Relaxed structures: HfZrSi2

One point defect at a time was put into HfZrSi2: Si vacancy (next to 4 Hf, 2 Si and 3 Zr); Zr vacancy; Hf vacancy. The perfect cell has 32 atoms. Its lattice was held, and the atoms relaxed.

A neutral Si vacancy (next to 4 Hf, 2 Si and 3 Zr) in HfZrSi2 (Pmn21), 32-atom cell, relaxed in PBEsol (VASP):
31
Lattice="0 6.8877 5.24 0 -6.8877 5.24 7.5327 0 5.24" pbc="T T T"
Hf 0 0.5 1.952
Si 0 -1.976 3.344
Si 0 -5.454 4.503
Si 3.756 1.428 4.529
Hf 1.876 -0.499 4.576
Hf 5.657 -0.495 4.582
Zr 0 -2.915 5.902
Zr 3.772 -2.941 5.913
Si 1.823 1.964 5.903
Zr 3.76 3.947 5.913
Zr 0 3.969 5.904
Si 1.873 -4.883 5.969
Si 5.659 2.004 5.969
Si 1.891 -1.42 7.142
Si 5.646 -1.418 7.13
Si 1.886 5.47 7.13
Hf 0 0.498 7.199
Hf 3.773 0.516 7.209
Zr 1.88 -3.962 8.529
Zr 5.646 -3.953 8.511
Zr 1.887 2.935 8.511
Zr 5.653 2.925 8.529
Si 0 -2.027 8.605
Si 3.763 -2.005 8.606
Si 3.769 4.883 8.606
Hf 1.875 -0.495 9.822
Hf 5.657 -0.499 9.816
Si 3.777 1.428 9.77
Si 5.71 1.964 11.143
Si 5.642 -1.42 12.382
Hf 3.76 0.516 12.449

A neutral Zr vacancy in HfZrSi2 (Pmn21), 32-atom cell, relaxed in PBEsol (VASP):
31
Lattice="0 6.8877 5.24 0 -6.8877 5.24 7.5327 0 5.24" pbc="T T T"
Hf 0.007 0.492 1.953
Si 0.002 -1.989 3.352
Si 0.011 -5.472 4.516
Si 0.062 1.498 4.466
Si 3.704 1.498 4.466
Hf 1.883 -0.514 4.598
Hf 5.651 -0.498 4.599
Zr 3.773 -2.932 5.885
Zr 3.779 3.965 5.909
Si 1.883 -4.865 6.024
Si 1.883 2.037 5.95
Si 5.632 1.982 5.959
Si 1.883 -1.451 7.126
Si 1.883 5.466 7.137
Si 5.63 -1.418 7.16
Hf 0.024 0.507 7.196
Hf 3.742 0.507 7.196
Zr 5.661 -3.956 8.516
Zr 1.883 2.92 8.525
Zr 5.638 2.932 8.516
Si 0.057 -2.081 8.574
Si 3.71 -2.081 8.574
Si 3.765 4.899 8.592
Hf 1.883 -0.494 9.834
Hf 5.648 -0.498 9.839
Si 3.755 1.416 9.756
Zr 7.526 -2.932 11.125
Zr 7.52 3.965 11.149
Si 5.667 1.982 11.199
Si 5.669 -1.418 12.4
Hf 3.759 0.492 12.434

A neutral Hf vacancy in HfZrSi2 (Pmn21), 32-atom cell, relaxed in PBEsol (VASP):
31
Lattice="0 6.8877 5.24 0 -6.8877 5.24 7.5327 0 5.24" pbc="T T T"
Si 0 -1.957 3.352
Si 0 -5.511 4.527
Si 0 1.398 4.47
Si 3.78 1.434 4.519
Hf 1.895 -0.509 4.602
Hf 5.629 -0.518 4.563
Zr 0 -2.927 5.881
Zr 3.771 -2.942 5.882
Zr 0 3.944 5.892
Zr 3.762 3.946 5.882
Si 1.828 -4.976 6.007
Si 5.705 1.911 6.007
Si 1.869 2.002 5.967
Si 1.881 -1.431 7.129
Si 5.71 -1.316 7.149
Si 1.823 5.571 7.149
Hf 0 0.514 7.196
Hf 3.749 0.508 7.203
Zr 5.672 -3.955 8.523
Zr 1.877 -3.943 8.524
Zr 1.861 2.932 8.523
Zr 5.656 2.944 8.524
Si 0 -1.999 8.587
Si 3.788 -2 8.559
Si 3.745 4.888 8.559
Hf 1.903 -0.518 9.803
Hf 5.638 -0.509 9.842
Si 3.753 1.434 9.759
Si 5.663 2.002 11.207
Si 5.652 -1.431 12.369
Hf 3.784 0.508 12.443
